Relaxed structures: CrMnSb2O8

Shear strain was applied to CrMnSb2O8 between [010] and [100]. The strain is the decrease of the right angle between them, in hundredths of a radian. Indices refer to the conventional cell of the ordered crystal (Cmmm). Only the atoms relaxed in the strained cells.

CrMnSb2O8 (Cmmm), spin-polarized, relaxed in PBEsol (Quantum ESPRESSO):
{"group": "Cmmm", "cell": {"a": 6.426, "b": 6.612, "c": 6.18}, "sites": [["Cr", "2d", 0, 0, 0.5], ["Mn", "2a", 0, 0, 0], ["O", "4i", 0, 0.3025, 0], ["O", "4j", 0, 0.3012, 0.5], ["O", "8o", 0.1896, 0, 0.2485], ["Sb", "4l", 0, 0.5, 0.2496]]}

CrMnSb2O8 (Cmmm), +0.75% shear strain between [010] and [100], spin-polarized, relaxed in r2SCAN (VASP):
{"group": "P2/m", "cell": {"a": 4.641, "b": 6.097, "c": 4.676, "beta": 92.82}, "sites": [["Cr", "1b", 0, 0.5, 0], ["Mn", "1a", 0, 0, 0], ["O", "2m", 0.3089, 0, 0.6874], ["O", "2n", 0.3048, 0.5, 0.6923], ["O", "4o", 0.1941, 0.2478, 0.1917], ["Sb", "2l", 0.5, 0.2483, 0.5]]}

CrMnSb2O8 (Cmmm), +0.75% shear strain between [010] and [100], spin-polarized, relaxed in PBEsol (Quantum ESPRESSO):
{"group": "P2/m", "cell": {"a": 4.593, "b": 6.18, "c": 4.628, "beta": 91.64}, "sites": [["Cr", "1b", 0, 0.5, 0], ["Mn", "1a", 0, 0, 0], ["O", "2m", 0.3012, 0, 0.6962], ["O", "2n", 0.3, 0.5, 0.6975], ["O", "4o", 0.1906, 0.2486, 0.1887], ["Sb", "2l", 0.5, 0.2496, 0.5]]}

CrMnSb2O8 (Cmmm), +1.5% shear strain between [010] and [100], spin-polarized, relaxed in r2SCAN (VASP):
{"group": "P2/m", "cell": {"a": 4.624, "b": 6.097, "c": 4.694, "beta": 92.82}, "sites": [["Cr", "1b", 0, 0.5, 0], ["Mn", "1a", 0, 0, 0], ["O", "2m", 0.3071, 0, 0.6856], ["O", "2n", 0.3033, 0.5, 0.6909], ["O", "4o", 0.1953, 0.2478, 0.1905], ["Sb", "2l", 0.5, 0.2483, 0.5]]}

CrMnSb2O8 (Cmmm), +1.5% shear strain between [010] and [100], spin-polarized, relaxed in PBEsol (Quantum ESPRESSO):
{"group": "P2/m", "cell": {"a": 4.576, "b": 6.18, "c": 4.645, "beta": 91.64}, "sites": [["Cr", "1b", 0, 0.5, 0], ["Mn", "1a", 0, 0, 0], ["O", "2m", 0.2999, 0, 0.6949], ["O", "2n", 0.2987, 0.5, 0.6963], ["O", "4o", 0.1916, 0.2485, 0.1877], ["Sb", "2l", 0.5, 0.2496, 0.5]]}

CrMnSb2O8 (Cmmm), +2.25% shear strain between [010] and [100], spin-polarized, relaxed in r2SCAN (VASP):
{"group": "P2/m", "cell": {"a": 4.607, "b": 6.097, "c": 4.711, "beta": 92.82}, "sites": [["Cr", "1b", 0, 0.5, 0], ["Mn", "1a", 0, 0, 0], ["O", "2m", 0.3051, 0, 0.6837], ["O", "2n", 0.3018, 0.5, 0.6894], ["O", "4o", 0.1968, 0.2478, 0.1892], ["Sb", "2l", 0.5, 0.2483, 0.5]]}

CrMnSb2O8 (Cmmm), +2.25% shear strain between [010] and [100], spin-polarized, relaxed in PBEsol (Quantum ESPRESSO):
{"group": "P2/m", "cell": {"a": 4.558, "b": 6.18, "c": 4.662, "beta": 91.64}, "sites": [["Cr", "1b", 0, 0.5, 0], ["Mn", "1a", 0, 0, 0], ["O", "2m", 0.2986, 0, 0.6937], ["O", "2n", 0.2975, 0.5, 0.6952], ["O", "4o", 0.1926, 0.2485, 0.1868], ["Sb", "2l", 0.5, 0.2496, 0.5]]}
